Relaxed structures: In3GaP3As

In In3GaP3As, every Ga atom was replaced by B or Al. Each began in the structure of In3GaP3As, and the atoms and the lattice relaxed within its symmetry.

In3GaP3As (P3m1), relaxed in r2SCAN (VASP):
{"group": "P3m1", "cell": {"a": 4.122, "c": 13.617}, "sites": [["As", "1b", "1/3", "2/3", 0.9322], ["Ga", "1a", 0, 0, 0.4996], ["In", "1a", 0, 0, 0.006], ["In", "1b", "1/3", "2/3", 0.2586], ["In", "1b", "1/3", "2/3", 0.7389], ["P", "1a", 0, 0, 0.1933], ["P", "1a", 0, 0, 0.674], ["P", "1b", "1/3", "2/3", 0.4473]]}

In3GaP3As (P3m1), relaxed in PBEsol (VASP):
{"group": "P3m1", "cell": {"a": 4.104, "c": 13.559}, "sites": [["As", "1b", "1/3", "2/3", 0.9321], ["Ga", "1a", 0, 0, 0.4991], ["In", "1a", 0, 0, 0.0064], ["In", "1b", "1/3", "2/3", 0.2589], ["In", "1b", "1/3", "2/3", 0.7386], ["P", "1a", 0, 0, 0.1935], ["P", "1a", 0, 0, 0.6738], ["P", "1b", "1/3", "2/3", 0.4475]]}

In3GaP3As (P3m1), relaxed in LDA (SIESTA):
{"group": "P3m1", "cell": {"a": 4.09, "c": 13.516}, "sites": [["As", "1b", "1/3", "2/3", 0.9322], ["Ga", "1a", 0, 0, 0.4989], ["In", "1a", 0, 0, 0.0063], ["In", "1b", "1/3", "2/3", 0.2588], ["In", "1b", "1/3", "2/3", 0.739], ["P", "1a", 0, 0, 0.1934], ["P", "1a", 0, 0, 0.6741], ["P", "1b", "1/3", "2/3", 0.4472]]}

In3BP3As (P3m1), unstable to distortion according to a learned potential, relaxed in PBEsol (VASP):
{"group": "P3m1", "cell": {"a": 3.949, "c": 13.325}, "sites": [["As", "1b", "1/3", "2/3", 0.9235], ["B", "1a", 0, 0, 0.5062], ["In", "1a", 0, 0, 0.0084], ["In", "1b", "1/3", "2/3", 0.2712], ["In", "1b", "1/3", "2/3", 0.7292], ["P", "1a", 0, 0, 0.1962], ["P", "1a", 0, 0, 0.6536], ["P", "1b", "1/3", "2/3", 0.4616]]}

In3BP3As (P3m1), unstable to distortion according to a learned potential, relaxed in LDA (SIESTA):
{"group": "P3m1", "cell": {"a": 3.939, "c": 13.274}, "sites": [["As", "1b", "1/3", "2/3", 0.9238], ["B", "1a", 0, 0, 0.5056], ["In", "1a", 0, 0, 0.0081], ["In", "1b", "1/3", "2/3", 0.271], ["In", "1b", "1/3", "2/3", 0.7294], ["P", "1a", 0, 0, 0.1964], ["P", "1a", 0, 0, 0.6543], ["P", "1b", "1/3", "2/3", 0.4614]]}

In3AlP3As (P3m1), relaxed in r2SCAN (VASP):
{"group": "P3m1", "cell": {"a": 4.12, "c": 13.593}, "sites": [["Al", "1a", 0, 0, 0.4987], ["As", "1b", "1/3", "2/3", 0.9323], ["In", "1a", 0, 0, 0.006], ["In", "1b", "1/3", "2/3", 0.2592], ["In", "1b", "1/3", "2/3", 0.7387], ["P", "1a", 0, 0, 0.1936], ["P", "1a", 0, 0, 0.6732], ["P", "1b", "1/3", "2/3", 0.4484]]}

In3AlP3As (P3m1), relaxed in LDA (SIESTA):
{"group": "P3m1", "cell": {"a": 4.094, "c": 13.498}, "sites": [["Al", "1a", 0, 0, 0.498], ["As", "1b", "1/3", "2/3", 0.9324], ["In", "1a", 0, 0, 0.0062], ["In", "1b", "1/3", "2/3", 0.2591], ["In", "1b", "1/3", "2/3", 0.7389], ["P", "1a", 0, 0, 0.1938], ["P", "1a", 0, 0, 0.6735], ["P", "1b", "1/3", "2/3", 0.4481]]}
